Ni3AgCu2In2 (Pmm2)

This crystal was modelled from Ni3AgCu2Sn2 (Pmm2; itself made from Cu3Sn by substitution) by replacing Sn by In.

PBE: plane-wave DFT (VASP), gave the structure
PET-OMat-S: machine-learned potential, relaxed for itself

Computing times, on virtual CPUs of a shared server
Method | k-points | One run
PBE (VASP) | 9×7×9 | 2.5 min on 4 CPUs
MS2 (VASP) | 9×7×9 | 4.8 min on 12 CPUs
PET-OMat-S | n/a | under 1 s on 1 CPU
One run is the wall time to compute the 8-atom cell from scratch, at fixed geometry with those k-points, plus any analysis of its bands, orbitals and charges, which differs between methods.

The density of states is a broadened average over interpolated bands, and can be 20% or more from the value at the Fermi level itself. The properties listed below are for a state with no moment on Ni.

{"space_group": "Pmm2 (No. 25)", "abc_angstrom": [4.388, 5.625, 4.684], "angles": [90, 90, 90], "sites": [["Ni", "2g", 0, 0.268, 0.1631], ["Ni", "1b", 0, 0.5, 0.689], ["Cu", "2h", 0.5, 0.269, 0.8331], ["Ag", "1c", 0.5, 0, 0.2967], ["In", "1d", 0.5, 0.5, 0.3369], ["In", "1a", 0, 0, 0.6849]]}

At 0 K, PET-OMat-S finds no imaginary vibration in a supercell of 64 atoms.

Property | Method and value
Volume per atom (Å³) | PBE gives 14.45, PET-OMat-S gives 14.33
Bulk modulus (GPa) | PET-OMat-S gives 123
Density of states at E_F (states/eV per atom) | PBE gives 0.60

It has no band gap in PBE, and the states at the Fermi level are mainly Ni d.